Computed properties of Ti2Pt3Zn (C2/m)

The starting structure is a calculated one from the Alexandria database (agm005794229).

r2SCAN: meta-GGA DFT (our DFT code), gave the structure
HSE06: hybrid DFT (our DFT code), at the r2SCAN geometry
PBEsol: plane-wave DFT (our DFT code), relaxed for itself

Computing times, on virtual CPUs of a shared AMD EPYC server
Method | k-points | One run
r2SCAN (our DFT code) | 8×8×3 | 88 s on 4 CPUs
r2SCAN (VASP) | 8×8×3 | not given
PBEsol (our DFT code) | 8×8×3 | 75 s on 2 CPUs
r2SCAN+rVV10 (our DFT code) | 8×8×3 | 67 s on 4 CPUs
HSE06 (our DFT code) | 8×8×3 | 2 min on 16 CPUs
HSE12 (our DFT code) | 8×8×3 | 93 s on 16 CPUs
PBEsol+DMFT (w2dynamics) | 10×10×10 | not given
One run is the wall time to compute the 12-atom cell from scratch, at fixed geometry with those k-points, plus any analysis of its bands, orbitals and charges, which differs between methods. DMFT's k-points and times are for primitive cells, which can have fewer atoms, and one run covers its bands and all the iterations of its loop.

r2SCAN tends to overstate a metal's moments. HSE06 tends to make a metal's bands too wide and its moments too large, so a GGA is often nearer to measurement. Bulk Ti2Pt3Zn was computed with parallel spins. At its relaxed geometry under PBEsol, the lower of two antiparallel starts ends within 15 meV per magnetic atom, so the true order is left open. That test may not hold for r2SCAN, which finds much larger moments.

The crystal is monoclinic (C2/m). Its primitive cell in POSCAR format:
Ti2Pt3Zn
1.0
4.282 -1.9776 -0.0007
4.282 1.9776 -0.0007
-2.9968 0 10.5752
Ti Zn Pt
4 2 6
Direct
0 0 0
0 0 0.5
0.3349 0.3349 0.3308
0.6651 0.6651 0.6692
0.3312 0.3312 0.8322
0.6688 0.6688 0.1678
0.004 0.004 0.248
0.996 0.996 0.752
0.3331 0.3331 0.5827
0.6669 0.6669 0.4173
0.3349 0.3349 0.0813
0.6651 0.6651 0.9187

Method | Formation energy (eV/atom) | Spin moment per atom (μB) | Volume per atom (Å³) | Bulk modulus (GPa)
r2SCAN | −0.917 | 0.14 | 14.92 | n/a
HSE06 | n/a | 0.11 | n/a | n/a
PBEsol | −0.853 | 0.07 | 14.64 | 214

It has no band gap in r2SCAN, and the states at the Fermi level are mainly Ti d and Pt d. It has none in HSE06 or HSE12 either. Dynamical mean-field theory (PBEsol+DMFT in w2dynamics; U = 3.7 eV and J = 0.57 eV on Ti d) describes the paramagnet at 600 K. Such results depend on U and J. The paramagnet is a Fermi liquid. It has a mass enhancement of 1.3 and no large unscreened d moment.

At 0 K, PBEsol finds no imaginary vibration at the zone centre.